AuBiOSe (Cmme)

This crystal was built from AuBiOS (C2/m) by replacing S by Se.

Method
Our DFT code relaxed the cell in r2SCAN, with our DFT code's soft PAW datasets, plane waves to 500 eV, Gaussian smearing of 0.1 eV. A copy was also relaxed with the hybrid HSE06 (our DFT code), PBEsol (our DFT code) and the machine-learned potential MACE-MPA-0.

Computing times, on virtual CPUs of a shared AMD EPYC server
Method | k-points | One run
r2SCAN (our DFT code) | 9×9×4 | 82 s on 1 CPU
PBEsol (our DFT code) | 9×9×4 | 54 s on 1 CPU
SCAN (VASP) | 9×9×4 | not given
OFR2 (VASP) | 9×9×4 | not given
HSE06 (our DFT code) | 7×7×3 | 38 s on 4 CPUs
MACE-MPA-0 | n/a | under 1 s on 1 CPU
One run is the wall time to compute the 8-atom cell from scratch, at fixed geometry with those k-points, plus any analysis of its bands, orbitals and charges, which differs between methods.

Spin-orbit coupling is left out of the properties listed below, though the crystal holds Bi. The density of states is a broadened average over interpolated bands, and can be 20% or more from the value at the Fermi level itself.

Structure
The crystal is orthorhombic (Cmme). Its primitive cell in JSON:
{"lattice_angstrom": [[2.8505, -2.8285, 0.053], [2.8505, 2.8285, 0.053], [-0.1809, 0.0, 9.7372]], "species": ["O", "O", "Se", "Se", "Au", "Au", "Bi", "Bi"], "fractional": [[0.75, 0.25, 0.5], [0.25, 0.75, 0.5], [0.25, 0.25, 0.7864], [0.75, 0.75, 0.2136], [0.0, 0.5, 0.0], [0.5, 0.0, 0.0], [0.25, 0.25, 0.3739], [0.75, 0.75, 0.6261]]}

Stability
At 0 K, r2SCAN finds a vibration that is very soft or unstable, though PBEsol finds no imaginary vibration at the zone centre.

Properties
Property | r2SCAN | HSE06 | PBEsol | MACE-MPA-0
Band gap (eV) | 0.02 | 0.30 | 0.00 | n/a
Formation energy (eV/atom) | −0.663 | −0.564 | −0.628 | −0.670
Volume per atom (Å³) | 19.63 | 19.54 | 19.12 | 20.21
Bulk modulus (GPa) | n/a | n/a | 87 | n/a
Density of states at E_F (states/eV per atom) | n/a | n/a | 0.03 | n/a
Shear modulus (GPa) | n/a | n/a | 30 | n/a
Debye temperature from elasticity (K) | n/a | n/a | 206 | n/a
Highest phonon at Γ (cm⁻¹) | 401 | 410 | 392 | 390